K4Ni2O5 (P21/c)

The starting structure is that of K4Fe2O5 (P21/c), with Fe replaced by Ni.

VASP relaxed the atoms and the lattice in PBE+U, with PBE PAW potentials (O, K_sv, Ni_pv), a 520 eV cutoff, Gaussian smearing of 0.05 eV, U = 6.2 eV on Ni d and 4×4×3 k-points along the computed cell's own vectors. r2SCAN was run once at that geometry, with no U, from the same starting spins. The spins are collinear and spin–orbit coupling is left out, so no moment has an orbital part. An atom's moment is the part within a sphere round it, so the atoms' moments needn't add up to the cell's. In a test, such moments on V to Ni lay typically 0.2 to 0.4 μB from measured ordered moments. In a test, a search of spin orders like the one below ended with antiparallel spins for three in four known antiferromagnets, and with parallel ones for seven in eight ferromagnets.

Computing times, on virtual CPUs of a shared server
Method | k-points | Work | Runs | Total CPU time
PBE+U (VASP) | 4×4×3 | 1 cell of 22 atoms, relaxed | 16 | 18 h
r2SCAN (VASP) | 4×4×3 | 1 cell of 22 atoms, fixed geometry | 1 | 82 min
A total includes any relaxation, mostly from another method's geometry, and further runs for band edges, spin states, other properties or references, whose cells and meshes can differ.

The PBE+U formation energy is against the pure elements, each relaxed by the same method but with no U on Ni. It includes the fitted corrections of Wang et al. (2021) that the Materials Project uses: −0.687 eV for each O and −2.541 eV for each Ni. In a test on known compounds, such values lay typically 0.05 eV per atom from measured enthalpies, and over 0.18 in one case of ten. It doesn't show whether the crystal is stable against other compounds.

The crystal is monoclinic (P21/c). Its 22-atom cell in extended XYZ format, in Å:
22
Lattice="6.4504 0 0.0507 0 5.9056 0 -2.3929 0 9.692" pbc="T T T"
O 3.297 3.806 2.239
O 0.761 2.1 7.503
O 0.677 4.562 0.965
O 2.101 5.052 7.085
O 4.577 1.609 3.932
O 3.225 0 0.025
O 3.381 1.344 8.778
O 1.957 0.853 2.657
O 2.029 2.953 4.871
O -0.52 4.297 5.811
K 1.712 2.223 0.211
K -0.128 3.486 3.283
K 2.345 3.682 9.532
K -1.325 5.372 8.129
K 4.186 2.42 6.46
K 3.542 5.176 4.686
K 0.516 0.73 5.057
K 5.382 0.533 1.614
Ni 1.058 3.622 6.375
Ni 2.254 5.236 1.529
Ni 1.804 0.669 8.214
Ni 3 2.284 3.368

Spin moments in μB, in the same order of atoms:
PBE+U: 0.03 −0.03 0.28 0.03 −0.28 0.00 −0.28 −0.03 0.00 0.28 0.00 0.00 0.00 0.00 0.00 0.00 0.00 0.00 1.97 1.97 −1.97 −1.97
r2SCAN: 0.02 −0.02 0.31 0.02 −0.31 0.00 −0.31 −0.02 0.00 0.31 0.00 0.00 0.00 0.00 0.00 0.00 0.00 0.00 1.74 1.74 −1.74 −1.74

Net spin moment of the 22-atom cell: PBE+U gives 0.00 μB, r2SCAN gives 0.00 μB
Formation energy: PBE+U gives −1.322 eV/atom
Volume: PBE+U gives 16.81 Å³ per atom

In PBE+U the state given has antiparallel spins that cancel, and a gap at the computed k-points. Its spins started with sizes of 3 μB on Ni. The crystal was first relaxed from a start with parallel spins, and two other patterns of signs were then tried at that geometry. The lower lay 133 meV per atom of Ni below the first state, so it was relaxed in its turn and is the one given. The first had parallel spins, with a net moment of 12.00 μB for this cell. An order that wasn't tried may lie lower. The relaxation kept the symmetry of the atoms and their starting spins. Any distortions of under 0.02 Å were then averaged out.